Relaxed structures: Nb3WAl2C2

One point defect at a time was put into Nb3WAl2C2: Al vacancy (next to 6 Al and 6 Nb); W interstitial; N interstitial. The perfect cell has 32 atoms. Its lattice was held, and the atoms relaxed.

A neutral Al vacancy (next to 6 Al and 6 Nb) in Nb3WAl2C2 (P3m1), 32-atom cell, relaxed in r2SCAN:
{"group": "P3m1", "cell": {"a": 6.167, "c": 13.787}, "sites": [["Al", "1b", "1/3", "2/3", 0.744], ["Al", "3d", 0.334, 0.167, 0.7439], ["Al", "3d", 0.5039, 0.0079, 0.2519], ["C", "1c", "2/3", "1/3", 0.0035], ["C", "1c", "2/3", "1/3", 0.5007], ["C", "3d", 0.1671, 0.3342, 0.9996], ["C", "3d", 0.1673, 0.3345, 0.5049], ["Nb", "1a", 0, 0, 0.908], ["Nb", "1b", "1/3", "2/3", 0.0911], ["Nb", "1b", "1/3", "2/3", 0.4123], ["Nb", "3d", 0.3291, 0.1646, 0.4131], ["Nb", "3d", 0.3294, 0.1647, 0.0904], ["Nb", "3d", 0.5003, 0.0006, 0.9089], ["W", "1a", 0, 0, 0.5886], ["W", "3d", 0.5009, 0.0017, 0.5874]]}

A neutral Al vacancy (next to 6 Al and 6 Nb) in Nb3WAl2C2 (P3m1), 32-atom cell, relaxed in PBEsol:
{"group": "P3m1", "cell": {"a": 6.143, "c": 13.702}, "sites": [["Al", "1b", "1/3", "2/3", 0.7445], ["Al", "3d", 0.3337, 0.1668, 0.7445], ["Al", "3d", 0.5028, 0.0056, 0.2518], ["C", "1c", "2/3", "1/3", 0.0034], ["C", "1c", "2/3", "1/3", 0.5004], ["C", "3d", 0.167, 0.3339, 0.9999], ["C", "3d", 0.1671, 0.3341, 0.5041], ["Nb", "1a", 0, 0, 0.9091], ["Nb", "1b", "1/3", "2/3", 0.0902], ["Nb", "1b", "1/3", "2/3", 0.4128], ["Nb", "3d", 0.33, 0.165, 0.4131], ["Nb", "3d", 0.3302, 0.1651, 0.09], ["Nb", "3d", 0.5003, 0.0006, 0.9096], ["W", "1a", 0, 0, 0.588], ["W", "3d", 0.5007, 0.0015, 0.5871]]}

A neutral W interstitial in Nb3WAl2C2 (P3m1), 32-atom cell, relaxed in r2SCAN:
33
Lattice="6.1667 0 0 -3.0833 5.3405 0 0 0 13.7874" pbc="T T T"
Nb 0.086 3.565 1.136
Nb 4.707 0.893 1.218
Nb 1.584 0.943 1.288
Nb 3.192 3.578 1.281
Al 3.18 1.664 3.48
W -0.675 2.301 3.51
Al 1.492 3.398 3.491
Al -0.755 4.733 3.487
Al 3.035 5.311 3.484
Nb 1.586 0.944 5.677
Nb 3.195 3.574 5.695
Nb 4.712 0.887 5.753
Nb 0.093 3.567 5.85
C 0.06 1.785 7.036
C 3.169 1.782 7.003
C -1.454 4.495 7.011
C 1.661 4.464 7.039
W 0.099 0.012 8.161
W 3.182 0.02 8.188
W -1.464 2.689 8.176
W 1.647 2.675 8.152
Al 1.638 0.906 10.285
Al 4.726 0.914 10.285
Al 0.094 3.565 10.286
Al 3.15 3.58 10.285
Nb 0.1 0.013 12.514
Nb 3.172 0.023 12.501
Nb -1.469 2.691 12.5
Nb 1.644 2.677 12.516
C 0.058 1.796 13.734
C 1.65 4.46 13.735
C 3.17 1.792 13.775
C -1.455 4.483 13.766

A neutral W interstitial in Nb3WAl2C2 (P3m1), 32-atom cell, relaxed in PBEsol:
33
Lattice="6.1426 0 0 -3.0713 5.3196 0 0 0 13.7018" pbc="T T T"
Nb 0.083 3.547 1.125
Nb 4.688 0.885 1.212
Nb 1.58 0.935 1.258
Nb 3.18 3.561 1.256
Al 3.156 1.685 3.456
W -0.668 2.295 3.488
Al 1.489 3.421 3.464
Al -0.725 4.732 3.46
Al 3.054 5.294 3.459
Nb 1.581 0.933 5.661
Nb 4.693 0.881 5.712
Nb 3.18 3.557 5.676
Nb 0.091 3.549 5.811
C 0.059 1.774 6.986
C 3.156 1.772 6.952
C 1.651 4.445 6.987
C -1.451 4.475 6.963
W 0.094 0.01 8.11
W 3.17 0.016 8.126
W -1.462 2.677 8.116
W 1.636 2.662 8.098
Al 1.631 0.898 10.229
Al 4.703 0.91 10.23
Al 0.089 3.55 10.23
Al 3.138 3.56 10.23
Nb 0.096 0.011 12.442
Nb 3.159 0.02 12.435
Nb -1.465 2.678 12.435
Nb 1.633 2.664 12.447
C 0.056 1.782 13.651
C 3.156 1.782 13.692
C 1.642 4.441 13.655
C -1.453 4.466 13.681

A neutral N interstitial in Nb3WAl2C2 (P3m1), 32-atom cell, relaxed in r2SCAN:
{"group": "P3m1", "cell": {"a": 6.167, "c": 13.787}, "sites": [["Al", "1a", 0, 0, 0.7445], ["Al", "1c", "2/3", "1/3", 0.2515], ["Al", "3d", 0.1773, 0.3546, 0.2516], ["Al", "3d", 0.5015, 0.003, 0.7442], ["C", "1b", "1/3", "2/3", 0.507], ["C", "1b", "1/3", "2/3", 0.9972], ["C", "3d", 0.3281, 0.164, 0.5059], ["C", "3d", 0.3302, 0.1651, 0.9982], ["N", "1a", 0, 0, 0.2526], ["Nb", "1a", 0, 0, 0.0947], ["Nb", "1a", 0, 0, 0.408], ["Nb", "1c", "2/3", "1/3", 0.9076], ["Nb", "3d", 0.1662, 0.3324, 0.9068], ["Nb", "3d", 0.5001, 0.0001, 0.0877], ["Nb", "3d", 0.5004, 0.0007, 0.416], ["W", "1c", "2/3", "1/3", 0.5879], ["W", "3d", 0.1662, 0.3324, 0.5898]]}

A neutral N interstitial in Nb3WAl2C2 (P3m1), 32-atom cell, relaxed in PBEsol:
{"group": "P3m1", "cell": {"a": 6.143, "c": 13.702}, "sites": [["Al", "1a", 0, 0, 0.7451], ["Al", "1c", "2/3", "1/3", 0.2513], ["Al", "3d", 0.1783, 0.3565, 0.2514], ["Al", "3d", 0.5013, 0.0026, 0.7448], ["C", "1b", "1/3", "2/3", 0.5065], ["C", "1b", "1/3", "2/3", 0.9973], ["C", "3d", 0.3281, 0.164, 0.5052], ["C", "3d", 0.33, 0.165, 0.9985], ["N", "1a", 0, 0, 0.2522], ["Nb", "1a", 0, 0, 0.0944], ["Nb", "1a", 0, 0, 0.408], ["Nb", "1c", "2/3", "1/3", 0.9086], ["Nb", "3d", 0.1662, 0.3324, 0.9077], ["Nb", "3d", 0.5, 0.0001, 0.087], ["Nb", "3d", 0.5003, 0.0006, 0.4161], ["W", "1c", "2/3", "1/3", 0.5875], ["W", "3d", 0.1662, 0.3324, 0.5894]]}
